Relaxed structures: Zr

Superlattices of Zr and Sc were built with (11-20) interfaces. Each has n planes of Zr and then n of Sc, and n was varied. Each stands free: its atoms and lattice relaxed, so the two kinds of layer share one in-plane lattice. The two pure crystals are given unstrained, in the same structure.

Zr (P63/mmc), relaxed in BLYP (VASP):
{"group": "P6_3/mmc", "cell": {"a": 3.268, "c": 5.234}, "sites": [["Zr", "2c", "1/3", "2/3", 0.25]]}

Zr (P63/mmc), relaxed in TM (VASP):
{"group": "P6_3/mmc", "cell": {"a": 3.224, "c": 5.143}, "sites": [["Zr", "2c", "1/3", "2/3", 0.25]]}

Zr (P63/mmc), relaxed in HSE06 (our DFT code):
{"group": "P6_3/mmc", "cell": {"a": 3.249, "c": 5.142}, "sites": [["Zr", "2c", "1/3", "2/3", 0.25]]}

Zr (P63/mmc), relaxed in HISS (our DFT code):
{"group": "P6_3/mmc", "cell": {"a": 3.264, "c": 5.145}, "sites": [["Zr", "2c", "1/3", "2/3", 0.25]]}

ZrSc (Pmma), 1 + 1 superlattice, relaxed in r2SCAN (our DFT code):
{"group": "Pmma", "cell": {"a": 5.117, "b": 3.256, "c": 5.72}, "sites": [["Sc", "2e", 0.25, 0, 0.6626], ["Zr", "2f", 0.25, 0.5, 0.1656]]}

ZrSc (Pmma), 1 + 1 superlattice, relaxed in PBEsol (our DFT code):
{"group": "Pmma", "cell": {"a": 5.073, "b": 3.185, "c": 5.621}, "sites": [["Sc", "2e", 0.25, 0, 0.6621], ["Zr", "2f", 0.25, 0.5, 0.1627]]}

ZrSc (Pmma), 1 + 1 superlattice, relaxed in BLYP (VASP):
{"group": "Pmma", "cell": {"a": 5.178, "b": 3.26, "c": 5.75}, "sites": [["Sc", "2e", 0.25, 0, 0.6618], ["Zr", "2f", 0.25, 0.5, 0.1646]]}

ZrSc (Pmma), 1 + 1 superlattice, relaxed in TPSS (VASP):
{"group": "Pmma", "cell": {"a": 5.107, "b": 3.214, "c": 5.665}, "sites": [["Sc", "2e", 0.25, 0, 0.6625], ["Zr", "2f", 0.25, 0.5, 0.1633]]}

ZrSc (Pmma), 1 + 1 superlattice, relaxed in TM (VASP):
{"group": "Pmma", "cell": {"a": 5.111, "b": 3.23, "c": 5.68}, "sites": [["Sc", "2e", 0.25, 0, 0.6624], ["Zr", "2f", 0.25, 0.5, 0.1636]]}

ZrSc (Pmma), 1 + 1 superlattice, relaxed in HSE06 (our DFT code):
{"group": "Pmma", "cell": {"a": 5.097, "b": 3.275, "c": 5.744}, "sites": [["Sc", "2e", 0.25, 0, 0.6596], ["Zr", "2f", 0.25, 0.5, 0.1683]]}

ZrSc (Pmma), 1 + 1 superlattice, relaxed in HISS (our DFT code):
{"group": "Pmma", "cell": {"a": 5.118, "b": 3.29, "c": 5.754}, "sites": [["Sc", "2e", 0.25, 0, 0.6592], ["Zr", "2f", 0.25, 0.5, 0.1692]]}

ZrSc (Pbcm), 2 + 2 superlattice, relaxed in r2SCAN (our DFT code):
{"group": "Pbcm", "cell": {"a": 6.652, "b": 5.639, "c": 5.123}, "sites": [["Sc", "4d", 0.3683, 0.5732, 0.25], ["Zr", "4d", 0.1169, 0.0862, 0.25]]}

ZrSc (Pbcm), 2 + 2 superlattice, relaxed in PBEsol (our DFT code):
{"group": "Pbcm", "cell": {"a": 6.516, "b": 5.55, "c": 5.071}, "sites": [["Sc", "4d", 0.3684, 0.5752, 0.25], ["Zr", "4d", 0.1168, 0.0883, 0.25]]}

ZrSc (Pbcm), 2 + 2 superlattice, relaxed in HISS (our DFT code):
{"group": "Pbcm", "cell": {"a": 6.745, "b": 5.656, "c": 5.119}, "sites": [["Sc", "4d", 0.3686, 0.5718, 0.25], ["Zr", "4d", 0.1173, 0.0814, 0.25]]}

ZrSc (Pmma), 3 + 3 superlattice, relaxed in r2SCAN (our DFT code):
{"group": "Pmma", "cell": {"a": 5.157, "b": 9.937, "c": 5.64}, "sites": [["Sc", "2f", 0.25, 0.5, 0.8217], ["Sc", "4k", 0.25, 0.3252, 0.3278], ["Zr", "2e", 0.25, 0, 0.335], ["Zr", "4k", 0.25, 0.1615, 0.8353]]}

ZrSc (Pmma), 3 + 3 superlattice, relaxed in PBEsol (our DFT code):
{"group": "Pmma", "cell": {"a": 5.099, "b": 9.73, "c": 5.554}, "sites": [["Sc", "2f", 0.25, 0.5, 0.8248], ["Sc", "4k", 0.25, 0.3256, 0.3295], ["Zr", "2e", 0.25, 0, 0.3349], ["Zr", "4k", 0.25, 0.1616, 0.8366]]}

ZrSc (Pmma), 3 + 3 superlattice, relaxed in HISS (our DFT code):
{"group": "Pmma", "cell": {"a": 5.168, "b": 10.061, "c": 5.65}, "sites": [["Sc", "2f", 0.25, 0.5, 0.8166], ["Sc", "4k", 0.25, 0.3239, 0.3255], ["Zr", "2e", 0.25, 0, 0.3346], ["Zr", "4k", 0.25, 0.1615, 0.8314]]}

Sc (P63/mmc), relaxed in BLYP (VASP):
{"group": "P6_3/mmc", "cell": {"a": 3.341, "c": 5.165}, "sites": [["Sc", "2c", "1/3", "2/3", 0.25]]}

Sc (P63/mmc), relaxed in TPSS (VASP):
{"group": "P6_3/mmc", "cell": {"a": 3.296, "c": 5.125}, "sites": [["Sc", "2c", "1/3", "2/3", 0.25]]}

Sc (P63/mmc), relaxed in TM (VASP):
{"group": "P6_3/mmc", "cell": {"a": 3.303, "c": 5.156}, "sites": [["Sc", "2c", "1/3", "2/3", 0.25]]}

Sc (P63/mmc), relaxed in HISS (our DFT code):
{"group": "P6_3/mmc", "cell": {"a": 3.344, "c": 5.31}, "sites": [["Sc", "2c", "1/3", "2/3", 0.25]]}
